Relaxed structures: Ba2TiSnO6

In Ba2TiSnO6, one Sn atom in 4 was replaced by Ni or Bi. All runs used one cell of 40 atoms, in which the atoms and the lattice relaxed.

Ni substituting for Sn in Ba2TiSnO6 (P4mm), 1 in 4, relaxed in PBEsol (VASP):
{"group": "I4mm", "cell": {"a": 11.347, "c": 8.171}, "sites": [["Ba", "8d", 0, 0.2456, 0.4956], ["Ba", "8d", 0, 0.2461, 0.0043], ["Ni", "2a", 0, 0, 0.2521], ["O", "2a", 0, 0, 0.014], ["O", "2a", 0, 0, 0.4916], ["O", "4b", 0, 0.5, 0.005], ["O", "8c", 0.1222, 0.1222, 0.2531], ["O", "8c", 0.1282, 0.1282, 0.7546], ["O", "8c", 0.2499, 0.2499, 0.0127], ["O", "16e", 0.1282, 0.3698, 0.2569], ["Sn", "2a", 0, 0, 0.752], ["Sn", "4b", 0, 0.5, 0.2544], ["Ti", "8c", 0.248, 0.248, 0.2377]]}

Bi substituting for Sn in Ba2TiSnO6 (P4mm), 1 in 4, relaxed in PBEsol (VASP):
{"group": "I4mm", "cell": {"a": 11.509, "c": 8.363}, "sites": [["Ba", "8d", 0, 0.2522, 0.0027], ["Ba", "8d", 0, 0.2524, 0.5014], ["Bi", "2a", 0, 0, 0.7462], ["O", "2a", 0, 0, 0.0042], ["O", "2a", 0, 0, 0.4872], ["O", "4b", 0, 0.5, 0.497], ["O", "8c", 0.1285, 0.1285, 0.2432], ["O", "8c", 0.1343, 0.1343, 0.7405], ["O", "8c", 0.2499, 0.2499, 0.4835], ["O", "16e", 0.1269, 0.3711, 0.2447], ["Sn", "2a", 0, 0, 0.2466], ["Sn", "4b", 0, 0.5, 0.2479], ["Ti", "8c", 0.2476, 0.2476, 0.2668]]}
